Relaxed structures: MgSiN2

Films of MgSiN2 with (100) faces were cut to different thicknesses. Each has the bulk's composition, and bare surfaces. The in-plane lattice was held at the bulk's, and all atoms relaxed.

The (100) surface of MgSiN2 (Pna21), 5.3 Å film, relaxed in PBE (GPAW):
16
Lattice="6.5056 0 0 0 5.0375 0 0 0 16.8215" pbc="T T F"
N 5.534 0.475 6.626
Mg 5.639 2.494 6.675
N 2.626 0.812 6.873
Si 2.479 2.436 7.198
Mg 0.827 0.036 7.3
N 3.887 3.33 7.34
Si 4.1 0.047 7.383
N 0.93 3.002 7.586
N 4.182 0.484 9.236
Si 0.847 2.566 9.439
N 0.635 0.812 9.482
Mg 4.08 2.555 9.521
Si 5.732 4.955 9.624
N 5.879 3.33 9.948
Mg 2.386 5.013 10.147
N 2.282 2.994 10.196
